Crystal record: SnGe3Se8 (C2)

SnGe3Se8 was derived from GeSe2 (I-42d) by replacing 25% of the Ge by Sn in an ordered pattern.

PBEsol: plane-wave DFT (our DFT code), gave the structure
HSE06: hybrid DFT (VASP), at the PBEsol geometry
r2SCAN: meta-GGA DFT (our DFT code), relaxed for itself
PBEsol+D3(BJ): plane-wave DFT (GPAW), at the PBEsol geometry

Computing times, on virtual CPUs of a shared AMD EPYC server
Method | k-points | One run
PBEsol (our DFT code) | 4×4×3 | 63 s on 1 CPU
PBEsol+D3(BJ) (GPAW) | 4×4×3 | not given
r2SCAN (our DFT code) | 4×4×3 | 68 s on 1 CPU
HSE06 (VASP) | 2×2×2 | not given
One run is the wall time to compute the 12-atom cell from scratch, at fixed geometry with those k-points, plus any analysis of its bands, orbitals and charges, which differs between methods.

{"space_group": "C2 (No. 5)", "abc_angstrom": [8.261, 9.784, 8.271], "angles": [90, 90.02, 90], "sites": [["Sn", "2b", 0, 0.9952, 0.5], ["Ge", "2a", 0, 0.5054, 0], ["Ge", "4c", 0.2425, 0.2501, 0.2435], ["Se", "4c", 0.2329, 0.3638, 0.4958], ["Se", "4c", 0.2489, 0.3832, 0.0031], ["Se", "4c", 0.0005, 0.1229, 0.7694], ["Se", "4c", 0.4929, 0.1297, 0.2471]]}

Sn has 4 Se at 2.55 to 2.56 Å; Ge has 4 Se at 2.36 to 2.38 Å.

Band gap (eV): PBEsol gives 1.26, HSE06 gives 2.23, r2SCAN gives 1.93, PBEsol+D3(BJ) gives 1.26
Formation energy (eV/atom): PBEsol gives −0.234, r2SCAN gives −0.330
Volume per atom (Å³): PBEsol gives 27.85, r2SCAN gives 29.34
Mean static permittivity: r2SCAN gives 9.4
Bulk modulus (GPa): PBEsol gives 17, r2SCAN gives 18
Harmonic-mean electron mass (m_e): r2SCAN gives 0.356, PBEsol+D3(BJ) gives 0.241

In PBEsol the gap is direct in this ordered cell; the valence edge is mainly Se p; the conduction edge is mainly Se p and Sn s.

At 0 K, PBEsol finds no imaginary vibration at the zone centre.